Relaxed structures: CsLi2I3

In CsLi2I3, a fraction x of the Cs atoms was replaced by Rb. Every composition used one cell of 12 atoms with 2 of these sites, and the atoms and the lattice relaxed.

CsLi2I3 (Immm), relaxed in PBE (VASP):
{"group": "Immm", "cell": {"a": 4.956, "b": 6.272, "c": 14.711}, "sites": [["Cs", "2b", 0, 0.5, 0.5], ["I", "2d", 0, 0.5, 0], ["I", "4i", 0, 0, 0.2134], ["Li", "4j", 0, 0.5, 0.1912]]}

RbLi2I3 (Immm), relaxed in PBE (VASP):
{"group": "Immm", "cell": {"a": 4.762, "b": 6.214, "c": 14.757}, "sites": [["I", "2d", 0, 0.5, 0], ["I", "4i", 0, 0, 0.2043], ["Li", "4j", 0, 0.5, 0.191], ["Rb", "2b", 0, 0.5, 0.5]]}
